Relaxed structures: BiSb5Te9

One point defect at a time was put into BiSb5Te9: Sb vacancy (site 3 of 5); Te vacancy (site 1 of 9). The perfect cell has 45 atoms. Its lattice was held, and the atoms relaxed.

BiSb5Te9 (P3m1), relaxed in rev-vdW-DF2 (VASP):
{"group": "P3m1", "cell": {"a": 4.338, "c": 30.359}, "sites": [["Bi", "1b", "1/3", "2/3", 0.9345], ["Sb", "1a", 0, 0, 0.3989], ["Sb", "1a", 0, 0, 0.6001], ["Sb", "1b", "1/3", "2/3", 0.7298], ["Sb", "1c", "2/3", "1/3", 0.0679], ["Sb", "1c", "2/3", "1/3", 0.2692], ["Te", "1a", 0, 0, 0.003], ["Te", "1a", 0, 0, 0.2129], ["Te", "1a", 0, 0, 0.7861], ["Te", "1b", "1/3", "2/3", 0.124], ["Te", "1b", "1/3", "2/3", 0.334], ["Te", "1b", "1/3", "2/3", 0.5438], ["Te", "1c", "2/3", "1/3", 0.4552], ["Te", "1c", "2/3", "1/3", 0.665], ["Te", "1c", "2/3", "1/3", 0.8758]]}

A neutral Sb vacancy (site 3 of 5) in BiSb5Te9 (P3m1), 45-atom cell, spin-polarized, relaxed in r2SCAN+D3(BJ) (VASP):
{"group": "P31m", "cell": {"a": 7.448, "c": 30.956}, "sites": [["Bi", "3c", 0, 0.6584, 0.0595], ["Sb", "1a", 0, 0, 0.7346], ["Sb", "2b", "1/3", "2/3", 0.7343], ["Sb", "2b", "1/3", "2/3", 0.9296], ["Sb", "3c", 0, 0.3332, 0.606], ["Sb", "3c", 0, 0.3339, 0.3971], ["Sb", "3c", 0, 0.6669, 0.2688], ["Te", "1a", 0, 0, 0.117], ["Te", "1a", 0, 0, 0.3333], ["Te", "1a", 0, 0, 0.5508], ["Te", "2b", "1/3", "2/3", 0.1189], ["Te", "2b", "1/3", "2/3", 0.3337], ["Te", "2b", "1/3", "2/3", 0.551], ["Te", "3c", 0, 0.3286, 0.9953], ["Te", "3c", 0, 0.3308, 0.7892], ["Te", "3c", 0, 0.3319, 0.2141], ["Te", "3c", 0, 0.6617, 0.881], ["Te", "3c", 0, 0.665, 0.6695], ["Te", "3c", 0, 0.6664, 0.4521]]}

A neutral Sb vacancy (site 3 of 5) in BiSb5Te9 (P3m1), 45-atom cell, spin-polarized, relaxed in rev-vdW-DF2 (VASP) (doubtful):
{"group": "P31m", "cell": {"a": 7.513, "c": 30.359}, "sites": [["Bi", "3c", 0, 0.6578, 0.9401], ["Sb", "1a", 0, 0, 0.2607], ["Sb", "2b", "1/3", "2/3", 0.072], ["Sb", "2b", "1/3", "2/3", 0.2635], ["Sb", "3c", 0, 0.3337, 0.3952], ["Sb", "3c", 0, 0.3339, 0.6014], ["Sb", "3c", 0, 0.6668, 0.7333], ["Te", "1a", 0, 0, 0.4524], ["Te", "1a", 0, 0, 0.6669], ["Te", "1a", 0, 0, 0.8802], ["Te", "2b", "1/3", "2/3", 0.4522], ["Te", "2b", "1/3", "2/3", 0.6662], ["Te", "2b", "1/3", "2/3", 0.879], ["Te", "3c", 0, 0.3277, 0.006], ["Te", "3c", 0, 0.3311, 0.7899], ["Te", "3c", 0, 0.3372, 0.2058], ["Te", "3c", 0, 0.6663, 0.5444], ["Te", "3c", 0, 0.6674, 0.3297], ["Te", "3c", 0, 0.6723, 0.1227]]}

A neutral Te vacancy (site 1 of 9) in BiSb5Te9 (P3m1), 45-atom cell, relaxed in r2SCAN+D3(BJ) (VASP):
{"group": "P31m", "cell": {"a": 7.448, "c": 30.956}, "sites": [["Bi", "3c", 0, 0.3346, 0.0619], ["Sb", "1a", 0, 0, 0.3991], ["Sb", "1a", 0, 0, 0.6085], ["Sb", "2b", "1/3", "2/3", 0.3993], ["Sb", "2b", "1/3", "2/3", 0.6032], ["Sb", "3c", 0, 0.3333, 0.272], ["Sb", "3c", 0, 0.6676, 0.9306], ["Sb", "3c", 0, 0.6823, 0.7319], ["Te", "1a", 0, 0, 0.2175], ["Te", "1a", 0, 0, 0.9938], ["Te", "2b", "1/3", "2/3", 0.2176], ["Te", "2b", "1/3", "2/3", 0.7819], ["Te", "2b", "1/3", "2/3", 0.9948], ["Te", "3c", 0, 0.329, 0.8764], ["Te", "3c", 0, 0.333, 0.454], ["Te", "3c", 0, 0.3382, 0.6684], ["Te", "3c", 0, 0.6654, 0.5502], ["Te", "3c", 0, 0.6666, 0.119], ["Te", "3c", 0, 0.6666, 0.3358]]}

A neutral Te vacancy (site 1 of 9) in BiSb5Te9 (P3m1), 45-atom cell, relaxed in rev-vdW-DF2 (VASP):
{"group": "P31m", "cell": {"a": 7.513, "c": 30.359}, "sites": [["Bi", "3c", 0, 0.3342, 0.9363], ["Sb", "1a", 0, 0, 0.3941], ["Sb", "1a", 0, 0, 0.5992], ["Sb", "2b", "1/3", "2/3", 0.3987], ["Sb", "2b", "1/3", "2/3", 0.5992], ["Sb", "3c", 0, 0.3333, 0.7295], ["Sb", "3c", 0, 0.6667, 0.0703], ["Sb", "3c", 0, 0.6827, 0.2672], ["Te", "1a", 0, 0, 0.0053], ["Te", "1a", 0, 0, 0.7858], ["Te", "2b", "1/3", "2/3", 0.0046], ["Te", "2b", "1/3", "2/3", 0.2152], ["Te", "2b", "1/3", "2/3", 0.7855], ["Te", "3c", 0, 0.3279, 0.1262], ["Te", "3c", 0, 0.3339, 0.5426], ["Te", "3c", 0, 0.3421, 0.3318], ["Te", "3c", 0, 0.667, 0.8774], ["Te", "3c", 0, 0.6671, 0.664], ["Te", "3c", 0, 0.6681, 0.4537]]}
